Relaxed structures: CaTcF6

One point defect at a time was put into CaTcF6: Ca vacancy; Tc vacancy. The perfect cell has 32 atoms. Its lattice was held, and the atoms relaxed.

CaTcF6 (Fm-3m), relaxed in r2SCAN (our DFT code):
{"group": "Fm-3m", "cell": {"a": 8.347}, "sites": [["Ca", "4a", 0, 0, 0], ["F", "24e", 0, 0, 0.2685], ["Tc", "4b", 0, 0, 0.5]]}

CaTcF6 (Fm-3m), relaxed in LDA (SIESTA):
{"group": "Fm-3m", "cell": {"a": 8.178}, "sites": [["Ca", "4a", 0, 0, 0], ["F", "24e", 0, 0, 0.2663], ["Tc", "4b", 0, 0, 0.5]]}

A neutral Ca vacancy in CaTcF6 (Fm-3m), 32-atom cell, relaxed in r2SCAN (our DFT code):
{"group": "Pm-3m", "cell": {"a": 8.347}, "sites": [["Ca", "3c", 0, 0.5, 0.5], ["F", "6e", 0, 0, 0.2833], ["F", "6f", 0.2699, 0.5, 0.5], ["F", "12h", 0, 0.2328, 0.5], ["Tc", "1b", 0.5, 0.5, 0.5], ["Tc", "3d", 0, 0, 0.5]]}

A neutral Ca vacancy in CaTcF6 (Fm-3m), 32-atom cell, relaxed in PBEsol (our DFT code):
{"group": "Pm-3m", "cell": {"a": 8.321}, "sites": [["Ca", "3c", 0, 0.5, 0.5], ["F", "6e", 0, 0, 0.281], ["F", "6f", 0.2692, 0.5, 0.5], ["F", "12h", 0, 0.232, 0.5], ["Tc", "1b", 0.5, 0.5, 0.5], ["Tc", "3d", 0, 0, 0.5]]}

A neutral Ca vacancy in CaTcF6 (Fm-3m), 32-atom cell, relaxed in LDA (SIESTA):
{"group": "Pm-3m", "cell": {"a": 8.178}, "sites": [["Ca", "3c", 0, 0.5, 0.5], ["F", "6e", 0, 0, 0.2767], ["F", "6f", 0.267, 0.5, 0.5], ["F", "12h", 0, 0.2338, 0.5], ["Tc", "1b", 0.5, 0.5, 0.5], ["Tc", "3d", 0, 0, 0.5]]}

A neutral Tc vacancy in CaTcF6 (Fm-3m), 32-atom cell, relaxed in r2SCAN (our DFT code):
{"group": "Pm-3m", "cell": {"a": 8.347}, "sites": [["Ca", "1a", 0, 0, 0], ["Ca", "3c", 0, 0.5, 0.5], ["F", "6e", 0, 0, 0.2688], ["F", "6f", 0.2442, 0.5, 0.5], ["F", "12h", 0, 0.2223, 0.5], ["Tc", "3d", 0, 0, 0.5]]}

A neutral Tc vacancy in CaTcF6 (Fm-3m), 32-atom cell, relaxed in PBEsol (our DFT code):
{"group": "Pm-3m", "cell": {"a": 8.321}, "sites": [["Ca", "1a", 0, 0, 0], ["Ca", "3c", 0, 0.5, 0.5], ["F", "6e", 0, 0, 0.2691], ["F", "6f", 0.2439, 0.5, 0.5], ["F", "12h", 0, 0.2231, 0.5], ["Tc", "3d", 0, 0, 0.5]]}

A neutral Tc vacancy in CaTcF6 (Fm-3m), 32-atom cell, relaxed in LDA (SIESTA):
{"group": "Pm-3m", "cell": {"a": 8.178}, "sites": [["Ca", "1a", 0, 0, 0], ["Ca", "3c", 0, 0.5, 0.5], ["F", "6e", 0, 0, 0.2671], ["F", "6f", 0.2504, 0.5, 0.5], ["F", "12h", 0, 0.2269, 0.5], ["Tc", "3d", 0, 0, 0.5]]}
